Relaxed structures: Si7C5Ge2

One point defect at a time was put into Si7C5Ge2: Si vacancy (site 3 of 4); Si interstitial. The perfect cell has 28 atoms. Its lattice was held, and the atoms relaxed.

Si7C5Ge2 (Imm2), relaxed in r2SCAN:
{"group": "Imm2", "cell": {"a": 3.195, "b": 23.668, "c": 4.709}, "sites": [["C", "2b", 0, 0.5, 0.0034], ["C", "4d", 0, 0.2202, 0.9892], ["C", "4d", 0, 0.3466, 0.9946], ["Ge", "4d", 0, 0.0787, 0.991], ["Si", "2a", 0, 0, 0.7135], ["Si", "4d", 0, 0.1596, 0.7228], ["Si", "4d", 0, 0.2839, 0.7308], ["Si", "4d", 0, 0.4239, 0.8378]]}

Si7C5Ge2 (Imm2), relaxed in PBEsol:
{"group": "Imm2", "cell": {"a": 3.08, "b": 24.26, "c": 4.696}, "sites": [["C", "2b", 0, 0.5, 0.9951], ["C", "4d", 0, 0.221, 0.9863], ["C", "4d", 0, 0.3443, 0.9888], ["Ge", "4d", 0, 0.08, 0.9813], ["Si", "2a", 0, 0, 0.7164], ["Si", "4d", 0, 0.1617, 0.7226], ["Si", "4d", 0, 0.2832, 0.729], ["Si", "4d", 0, 0.4224, 0.8613]]}

A neutral Si vacancy (site 3 of 4) in Si7C5Ge2 (Imm2), 28-atom cell, relaxed in r2SCAN:
27
Lattice="-3.1952 0 4.7094 -3.1952 0 -4.7094 1.5976 -11.8342 2.3547" pbc="T T T"
Si -2.836 -1.715 -3.837
Si -1.61 -9.999 -1.692
Si -1.599 -6.555 -1.14
Ge -1.597 -3.269 -1.051
Si -1.594 -0.361 -1.035
C -3.213 -0.009 -0.085
Ge 0.001 -10.133 0.012
Ge -3.195 -9.911 -0.018
C -3.197 -6.511 -0.006
C -3.286 -3.461 0.044
Si -3.561 -1.705 0.875
Si -3.198 -11.814 1.248
Si -3.196 -7.965 1.232
Si 0.002 -8.041 1.214
Si -3.208 -4.979 1.214
Si 0.013 -5.004 1.217
Ge -1.601 -1.795 2.245
C -1.598 -8.165 2.308
C -4.792 -8.106 2.312
C -1.598 -5.122 2.347
C -4.791 -5.02 2.349
Si -1.584 -10.026 3.022
Si -1.595 -6.637 3.552
Si -1.598 -3.669 3.604
C -3.177 -0.007 4.628
C -3.193 -6.557 4.7
C -3.105 -3.482 4.755

A neutral Si vacancy (site 3 of 4) in Si7C5Ge2 (Imm2), 28-atom cell, relaxed in PBEsol:
27
Lattice="-3.08 0 4.6955 -3.08 0 -4.6955 1.54 -12.13 2.3478" pbc="T T T"
Si -2.749 -1.791 -3.854
C -1.54 -5.153 -2.34
Si -1.58 -10.233 -1.805
Si -1.544 -6.698 -1.14
Ge -1.539 -3.408 -1.074
Si -1.538 -0.385 -1.065
Si -4.623 -0.005 -1.109
C -3.085 -0.034 -0.06
Ge -0.001 -10.343 0.044
Ge -3.077 -10.149 0.042
C -3.081 -6.659 0.007
C -3.152 -3.584 0.067
Si -3.417 -1.781 0.85
Si 0 -8.176 1.199
Si -3.081 -8.119 1.234
Si -3.087 -5.114 1.217
Si 0.007 -5.131 1.214
C -4.627 -8.25 2.326
C -1.534 -8.32 2.323
Ge -1.54 -1.877 2.28
C -1.539 -5.256 2.356
Si -1.498 -10.256 2.913
Si -1.536 -6.783 3.546
Si -1.539 -3.798 3.605
C -3.076 -0.048 4.64
C -3.079 -6.686 4.694
C -3.008 -3.601 4.761

A neutral Si interstitial in Si7C5Ge2 (Imm2), 28-atom cell, relaxed in r2SCAN:
29
Lattice="-3.1952 0 4.7094 -3.1952 0 -4.7094 1.5976 -11.8342 2.3547" pbc="T T T"
Si -3.009 -2.147 -3.905
C -1.862 -7.93 -2.259
C -1.654 -5.131 -2.283
Si -2.363 -9.573 -1.57
Si -4.471 -0.131 -1.12
Si -1.755 -6.577 -1.021
Si -1.573 -3.751 -1.025
Si -1.266 -0.025 -0.873
Si -1.33 -11.408 -0.834
C -6.045 -0.536 -0.059
C -0.13 -6.619 0.029
C -3.174 -3.628 0.034
C -2.955 -0.09 -0.013
C -3.346 -6.562 0.106
Ge -3.506 -9.901 0.441
Si -3.114 -1.831 0.785
Si -0.182 -8.006 1.267
Si -0.034 -5.167 1.284
Si -3.25 -5.069 1.304
Si -3.419 -7.91 1.452
Ge -1.485 -1.996 2.331
C -1.765 -8.126 2.368
C -1.628 -5.232 2.398
Ge -4.657 -1.839 2.452
Si -1.455 -10.013 2.907
Si -1.711 -6.701 3.637
Si -1.566 -3.84 3.658
C -3.147 -3.796 4.713
Ge -2.848 -9.992 4.816

A neutral Si interstitial in Si7C5Ge2 (Imm2), 28-atom cell, relaxed in PBEsol:
29
Lattice="-3.08 0 4.6955 -3.08 0 -4.6955 1.54 -12.13 2.3478" pbc="T T T"
Si -2.896 -2.205 -3.958
C -1.587 -5.289 -2.268
C -1.794 -8.129 -2.223
Si -2.31 -9.824 -1.628
Si -4.28 -0.135 -1.112
Si -1.694 -6.741 -1.013
Si -1.509 -3.896 -1.033
Si -1.243 -0.022 -0.901
Si -1.306 -11.681 -0.839
C -5.827 -0.553 -0.053
C -0.123 -6.744 0.05
C -2.836 -0.214 0.03
C -3.228 -6.708 0.115
C -3.044 -3.793 0.051
Ge -3.288 -10.128 0.492
Si -2.97 -1.972 0.665
Si -0.194 -8.142 1.278
Si -0.034 -5.294 1.291
Si -3.123 -5.223 1.306
Si -3.298 -8.064 1.439
C -1.714 -8.216 2.403
C -1.57 -5.35 2.407
Ge -1.441 -2.067 2.393
Ge -4.447 -1.924 2.47
Si -1.554 -10.168 2.739
Si -1.649 -6.821 3.636
Si -1.495 -3.972 3.653
C -3.03 -3.901 4.726
Ge -2.739 -10.187 4.841
